Relaxed structures: TaNbN2

Biaxial strain was applied to TaNbN2 in the (001) plane. Positive strain is tensile. Indices refer to the conventional cell of the ordered crystal (Pmm2). On the hexagonal axes of the simpler crystal in which Nb and Ta aren't told apart, (001) is of the type {10-10}. The atoms and the rest of the lattice relaxed, so that the only stress is the imposed one.

TaNbN2 (Pmm2), +1% biaxial strain in the (001) plane, relaxed in PBEsol (VASP):
{"group": "Pmm2", "cell": {"a": 2.893, "b": 2.96, "c": 5.046}, "sites": [["N", "1a", 0, 0, 0.6698], ["N", "1b", 0, 0.5, 0.163], ["Nb", "1d", 0.5, 0.5, 0.5011], ["Ta", "1c", 0.5, 0, 0.9995]]}

TaNbN2 (Pmm2), +2% biaxial strain in the (001) plane, relaxed in PBEsol (VASP):
{"group": "Pmm2", "cell": {"a": 2.922, "b": 2.99, "c": 5.021}, "sites": [["N", "1a", 0, 0, 0.6697], ["N", "1b", 0, 0.5, 0.1629], ["Nb", "1d", 0.5, 0.5, 0.5011], ["Ta", "1c", 0.5, 0, 0.9996]]}

TaNbN2 (Pmm2), +3% biaxial strain in the (001) plane, relaxed in PBEsol (VASP):
{"group": "Pmm2", "cell": {"a": 2.951, "b": 3.019, "c": 4.995}, "sites": [["N", "1a", 0, 0, 0.6697], ["N", "1b", 0, 0.5, 0.1629], ["Nb", "1d", 0.5, 0.5, 0.5011], ["Ta", "1c", 0.5, 0, 0.9996]]}

TaNbN2 (Pmm2), +3% biaxial strain in the (001) plane, other dimensions held, relaxed in PBEsol (VASP):
{"group": "Pmm2", "cell": {"a": 2.951, "b": 3.019, "c": 5.074}, "sites": [["N", "1a", 0, 0, 0.6703], ["N", "1b", 0, 0.5, 0.1629], ["Nb", "1d", 0.5, 0.5, 0.501], ["Ta", "1c", 0.5, 0, 0.9992]]}
